Relaxed structures: MnPd14Ag

One point defect at a time was put into MnPd14Ag: Pd vacancy (site 1 of 5); Ag-on-Pd antisite (site 2 of 5); Pd vacancy (site 3 of 5). The perfect cell has 32 atoms. Its lattice was held, and the atoms relaxed.

A neutral Pd vacancy (site 1 of 5) in MnPd14Ag (P4/mmm), 32-atom cell, spin-polarized, relaxed in r2SCAN:
{"group": "I4/mmm", "cell": {"a": 7.829, "c": 15.717}, "sites": [["Ag", "4d", 0, 0.5, 0.25], ["Mn", "4e", 0, 0, 0.2504], ["Pd", "2b", 0, 0, 0.5], ["Pd", "4c", 0, 0.5, 0], ["Pd", "8f", 0.25, 0.25, 0.25], ["Pd", "8h", 0.2477, 0.2477, 0], ["Pd", "16n", 0, 0.2435, 0.123], ["Pd", "16n", 0, 0.249, 0.3752]]}

A neutral Pd vacancy (site 1 of 5) in MnPd14Ag (P4/mmm), 32-atom cell, spin-polarized, relaxed in PBEsol:
{"group": "I4/mmm", "cell": {"a": 7.756, "c": 15.543}, "sites": [["Ag", "4d", 0, 0.5, 0.25], ["Mn", "4e", 0, 0, 0.2507], ["Pd", "2b", 0, 0, 0.5], ["Pd", "4c", 0, 0.5, 0], ["Pd", "8f", 0.25, 0.25, 0.25], ["Pd", "8h", 0.2467, 0.2467, 0], ["Pd", "16n", 0, 0.2433, 0.1235], ["Pd", "16n", 0, 0.2487, 0.3753]]}

A neutral Ag-on-Pd antisite (site 2 of 5) in MnPd14Ag (P4/mmm), 32-atom cell, spin-polarized, relaxed in r2SCAN:
{"group": "I4/mmm", "cell": {"a": 7.829, "c": 15.717}, "sites": [["Ag", "2b", 0, 0, 0.5], ["Ag", "4e", 0, 0, 0.2506], ["Mn", "4d", 0, 0.5, 0.25], ["Pd", "2a", 0, 0, 0], ["Pd", "4c", 0, 0.5, 0], ["Pd", "8f", 0.25, 0.25, 0.25], ["Pd", "8h", 0.2476, 0.2476, 0], ["Pd", "16n", 0, 0.2521, 0.1257], ["Pd", "16n", 0, 0.2538, 0.3744]]}

A neutral Ag-on-Pd antisite (site 2 of 5) in MnPd14Ag (P4/mmm), 32-atom cell, spin-polarized, relaxed in PBEsol:
{"group": "I4/mmm", "cell": {"a": 7.756, "c": 15.543}, "sites": [["Ag", "2b", 0, 0, 0.5], ["Ag", "4e", 0, 0, 0.2505], ["Mn", "4d", 0, 0.5, 0.25], ["Pd", "2a", 0, 0, 0], ["Pd", "4c", 0, 0.5, 0], ["Pd", "8f", 0.25, 0.25, 0.25], ["Pd", "8h", 0.2479, 0.2479, 0], ["Pd", "16n", 0, 0.2523, 0.1258], ["Pd", "16n", 0, 0.254, 0.3741]]}

A neutral Pd vacancy (site 3 of 5) in MnPd14Ag (P4/mmm), 32-atom cell, spin-polarized, relaxed in r2SCAN:
{"group": "Fmmm", "cell": {"a": 11.072, "b": 11.072, "c": 15.717}, "sites": [["Ag", "8c", 0, 0.25, 0.25], ["Mn", "8d", 0.25, 0, 0.25], ["Pd", "4b", 0, 0, 0.5], ["Pd", "8e", 0.25, 0.25, 0], ["Pd", "8f", 0.25, 0.25, 0.25], ["Pd", "8g", 0.2473, 0, 0], ["Pd", "8h", 0, 0.2492, 0], ["Pd", "8i", 0, 0, 0.2498], ["Pd", "32p", 0.1238, 0.1222, 0.1231], ["Pd", "32p", 0.1273, 0.1243, 0.3748]]}

A neutral Pd vacancy (site 3 of 5) in MnPd14Ag (P4/mmm), 32-atom cell, spin-polarized, relaxed in PBEsol:
{"group": "Fmmm", "cell": {"a": 10.968, "b": 10.968, "c": 15.543}, "sites": [["Ag", "8c", 0, 0.25, 0.25], ["Mn", "8d", 0.25, 0, 0.25], ["Pd", "4b", 0, 0, 0.5], ["Pd", "8e", 0.25, 0.25, 0], ["Pd", "8f", 0.25, 0.25, 0.25], ["Pd", "8g", 0.2459, 0, 0], ["Pd", "8h", 0, 0.2473, 0], ["Pd", "8i", 0, 0, 0.2508], ["Pd", "32p", 0.1238, 0.1219, 0.1238], ["Pd", "32p", 0.1275, 0.1244, 0.3753]]}
